Crystal record: Ti2TaMo (F-43m)

Ti2TaMo was built from Ti2WMo (F-43m; itself made from Mo by substitution) by replacing W by Ta.

Structure relaxed by PBEsol in our DFT code. Relaxed separately: the machine-learned potential SevenNet-l3i5.

Computing times, on virtual CPUs of a shared Intel Xeon (Granite Rapids) server
Method | k-points | One run
PBEsol (our DFT code) | 11×11×11 | 30 s on 1 CPU
r2SCAN (our DFT code) | 11×11×11 | 23 s on 1 CPU
SevenNet-l3i5 | n/a | under 1 s on 1 CPU
One run is the wall time to compute the 4-atom cell from scratch, at fixed geometry with those k-points, plus any analysis of its bands, orbitals and charges, which differs between methods.

The plasma energy is the unscreened one, from the bands' slopes on the Fermi surface, which was sampled on a fine grid of its own, and not on the k-mesh. It is not the plasmon's energy, which is shifted by transitions between bands. Among metals that have been measured, Drude fits to optical data mostly come within 10% of such values for simple and noble metals. They are up to about 40% lower for transition metals and their compounds, and lower still for strongly correlated ones. Spin-orbit coupling can matter with Ta: in tests on metals with 5d elements, it lowered the plasma energy by 5% typically and 17% at most. The product ρλ of resistivity and mean free path follows from the Fermi surface alone, which was sampled on a fine grid of its own, and not on the k-mesh. It assumes one mean free path λ for all electrons, and gives neither ρ nor λ by itself. The smaller it is, the less resistivity a thin film's or wire's surfaces add. As a guide to real films it is rough: among metals that have been measured, fits to resistivity against thickness match it for some, and are larger for most, at times tenfold. Spin-orbit coupling can matter with Ta: in tests on W and Pt, it raised ρλ by 10 to 25%.

Cubic, F-43m (No. 216), with a = 6.380 Å
Ti 4b (0, 0, 1/2), 4d (1/4, 1/4, 3/4)
Mo 4a (0, 0, 0)
Ta 4c (1/4, 1/4, 1/4)

At 0 K, PBEsol finds an imaginary vibration in a supercell of 256 atoms, which may only come from too few k-points, though AM05 in the program VASP finds no imaginary vibration at the zone centre.

Property | Method and value
Formation energy (eV/atom) | PBEsol gives −0.028, SevenNet-l3i5 gives −0.099
Volume per atom (Å³) | PBEsol gives 16.23, SevenNet-l3i5 gives 16.79
Drude plasma energy (mean over directions), in eV | PBEsol gives 6.71
Resistivity times mean free path, ρλ (mean over directions), in 10⁻¹⁶ Ω m² | PBEsol gives 4.51

It has no band gap in PBEsol, and the states at the Fermi level are mainly Ti d.